Relaxed structures: ZnGeN2

A uniaxial stress strained ZnGeN2 along [11-20]. Positive strain is tensile. Indices refer to the conventional cell of the ordered crystal (P3m1). The atoms and the rest of the lattice relaxed, so that the only stress is the imposed one.

ZnGeN2 (P3m1), +0.8% uniaxial strain along [11-20], relaxed in PBE (Quantum ESPRESSO):
{"group": "Cm", "cell": {"a": 5.545, "b": 3.236, "c": 5.349, "beta": 90.03}, "sites": [["Ge", "2a", 0.4999, 0.5, 0.5235], ["N", "2a", 0.0013, 0, 0.8594], ["N", "2a", 0.1662, 0.5, 0.3863], ["Zn", "2a", 0.1659, 0.5, 0.9909]]}

ZnGeN2 (P3m1), +1.6% uniaxial strain along [11-20], relaxed in PBE (Quantum ESPRESSO):
{"group": "Cm", "cell": {"a": 5.528, "b": 3.262, "c": 5.343, "beta": 90.05}, "sites": [["Ge", "2a", 0.4997, 0.5, 0.5233], ["N", "2a", 0.0028, 0, 0.8598], ["N", "2a", 0.1656, 0.5, 0.3864], ["Zn", "2a", 0.1653, 0.5, 0.9904]]}

ZnGeN2 (P3m1), +2.4% uniaxial strain along [11-20], relaxed in PBE (Quantum ESPRESSO):
{"group": "Cm", "cell": {"a": 5.512, "b": 3.288, "c": 5.337, "beta": 90.07}, "sites": [["Ge", "2a", 0.4995, 0.5, 0.5232], ["N", "2a", 0.0042, 0, 0.8602], ["N", "2a", 0.165, 0.5, 0.3866], ["Zn", "2a", 0.1647, 0.5, 0.99]]}

ZnGeN2 (P3m1), +2.4% uniaxial strain along [11-20], other dimensions held, relaxed in PBE (Quantum ESPRESSO):
{"group": "Cm", "cell": {"a": 5.561, "b": 3.288, "c": 5.353, "beta": 90.0}, "sites": [["Ge", "2a", 0.4996, 0.5, 0.5235], ["N", "2a", 0.003, 0, 0.8603], ["N", "2a", 0.1657, 0.5, 0.3871], ["Zn", "2a", 0.1651, 0.5, 0.9892]]}
